Fe3Pt2PdNi6 (Pmm2)

The starting structure is that of Ni3Fe (Pm-3m), with 1/9 of the Ni replaced by Pd and 2/9 of the Ni replaced by Pt in one ordered arrangement.

We optimised the atoms and lattice with plane-wave PBEsol in our DFT code, keeping the symmetry. We then ran the hybrid HSE06 (our DFT code) on the result. For comparison we relaxed it with the machine-learned potential SevenNet-0.

Computing times, on virtual CPUs of a shared AMD EPYC server
Method | k-points | One run
PBEsol (our DFT code) | 9×9×3 | 3.7 min on 1 CPU
r2SCAN (VASP) | 9×9×3 | not given
r2SCAN-L (VASP) | 9×9×3 | not given
HSE06 (our DFT code) | 9×9×3 | 4.6 min on 16 CPUs
SevenNet-0 | n/a | under 1 s on 1 CPU
One run is the wall time to compute the 12-atom cell from scratch, at fixed geometry with those k-points, plus any analysis of its bands, orbitals and charges, which differs between methods.

HSE06 tends to make a metal's bands too wide and its moments too large, so a GGA is often nearer to measurement. Bulk Fe3Pt2PdNi6 was computed with parallel spins. At its relaxed geometry under PBEsol, one antiparallel start ends within 15 meV per magnetic atom, so the true order is left open. The k-mesh alone can make changes of about 3% in the density of states, so its trend here is hardly resolved.

data_Fe3Pt2PdNi6
_symmetry_space_group_name_H-M 'Pmm2'
_symmetry_Int_Tables_number 25
_cell_length_a 3.613
_cell_length_b 3.649
_cell_length_c 10.824
_cell_angle_alpha 90
_cell_angle_beta 90
_cell_angle_gamma 90
loop_
_atom_site_label
_atom_site_fract_x
_atom_site_fract_y
_atom_site_fract_z
Fe1 0 0 0.0054
Fe2 0 0 0.6573
Fe3 0 0 0.3371
Ni1 0 0.5 0.8237
Ni2 0 0.5 0.5049
Ni3 0.5 0 0.5045
Ni4 0.5 0.5 0.6592
Ni5 0 0.5 0.1708
Ni6 0.5 0 0.1709
Pd1 0.5 0.5 0.0046
Pt1 0.5 0 0.8243
Pt2 0.5 0.5 0.3373

Property | Method and value
Formation energy (eV/atom) | PBEsol gives −0.111, SevenNet-0 gives −0.045
Spin moment per atom (μB) | PBEsol gives 1.15, HSE06 gives 1.37
Volume per atom (Å³) | PBEsol gives 11.89, SevenNet-0 gives 12.26
Bulk modulus (GPa) | SevenNet-0 gives 156

It has no band gap in PBEsol, and the states at the Fermi level are mainly Ni d and Fe d. It has none in HSE06 either.

At 0 K, SevenNet-0 finds a vibration that is very soft or unstable.